Monoclinic Au2Ag8InSb from first principles

This crystal was built from AuAg4In (Cmmm) by replacing 50% of the In by Sb in an ordered pattern.

Method
The geometry is from r2SCAN (500 eV cutoff) under symmetry constraints. Values from PBEsol and the machine-learned potential MACE-MPA-0 follow a separate relaxation.

Computing times, on virtual CPUs of a shared AMD EPYC server
Method | k-points | One run
r2SCAN | 6×6×5 | 2.6 min on 1 CPU
PBEsol | 6×6×5 | 92 s on 1 CPU
r2SCAN (second run) | 6×6×5 | 50 s on 2 CPUs
HSE03 | 6×6×5 | 61 s on 12 CPUs
HSE06 | 6×6×5 | 62 s on 12 CPUs
MACE-MPA-0 | n/a | under 1 s on 1 CPU
One run is the wall time to compute the 12-atom cell from scratch, at fixed geometry with those k-points, plus any analysis of its bands, orbitals and charges, which differs between methods.

The density of states is a broadened average over interpolated bands, and can be 20% or more from the value at the Fermi level itself.

Structure
data_Au2Ag8InSb
_symmetry_space_group_name_H-M 'C2/m'
_symmetry_Int_Tables_number 12
_cell_length_a 8.314
_cell_length_b 8.247
_cell_length_c 6.731
_cell_angle_alpha 90
_cell_angle_beta 107.66
_cell_angle_gamma 90
loop_
_atom_site_label
_atom_site_fract_x
_atom_site_fract_y
_atom_site_fract_z
Ag1 0.0862 0.252 0.343
Ag2 0.1665 0 0.6605
Ag3 0.3363 0 0.3381
Sb1 0 0 0
In1 0 0.5 0
Au1 0.25 0.25 0

Properties
Property | r2SCAN | PBEsol | MACE-MPA-0
Formation energy (eV/atom) | −0.029 | −0.043 | −0.038
Volume per atom (Å³) | 18.32 | 17.67 | 18.99
Bulk modulus (GPa) | n/a | 114 | 79
Density of states within 0.4 eV of E_F (states/eV per atom) | 0.24 | 0.25 | n/a

It has no band gap in r2SCAN. It has none in HSE03 or HSE06 either. With 7×7×7 k-points in place of 6×6×5, r2SCAN gives a density of states within 0.4 eV of E_F of 0.27 states/eV per atom.

Stability
At 0 K, r2SCAN finds no imaginary vibration at the zone centre.